Trigonal La2Au2GePb from first principles

This crystal was built from La2Au2GeSn (P3m1; itself made from LaAuSn by substitution) by replacing Sn by Pb.

Method
Structure relaxed by PBE in the program VASP. Relaxed separately: the machine-learned potential PET-MAD-S 1.6.

Computing times, on virtual CPUs of a shared server
Method | k-points | One run
PBE (VASP) | 9×9×5 | 2.2 min on 2 CPUs
rSCAN (VASP) | 9×9×5 | 2.2 min on 4 CPUs
PET-MAD-S 1.6 | n/a | under 1 s on 1 CPU
One run is the wall time to compute the 6-atom cell from scratch, at fixed geometry with those k-points, plus any analysis of its bands, orbitals and charges, which differs between methods.

The density of states is a broadened average over interpolated bands, and can be 20% or more from the value at the Fermi level itself. The orbitals' densities at the program's own Fermi level add up to more than the PBE density of states. Two such values in three are over 10% too low, and some by half.

Structure
The crystal is trigonal (P3m1). Its primitive cell in fractional coordinates:
a, b, c = 4.757, 4.757, 7.909 Å; α, β, γ = 90°, 90°, 120°
Ge 0 0 0.9122
Pb 0.6667 0.3333 0.4139
La 0.3333 0.6667 0.1877
La 0.3333 0.6667 0.7071
Au 0.6667 0.3333 0.9793
Au 0 0 0.5134

Stability
At 0 K, PET-MAD-S 1.6 finds no imaginary vibration in a supercell of 48 atoms.

Properties
Property | PBE | PET-MAD-S 1.6
Formation energy (eV/atom) | −0.768 | −0.830
Volume per atom (Å³) | 25.83 | 25.77
Bulk modulus (GPa) | n/a | 67
Density of states at E_F (states/eV per atom) | 0.13 | n/a

It has no band gap in PBE. PBEsol in the program GPAW has no result, as it didn't converge within the allowed steps.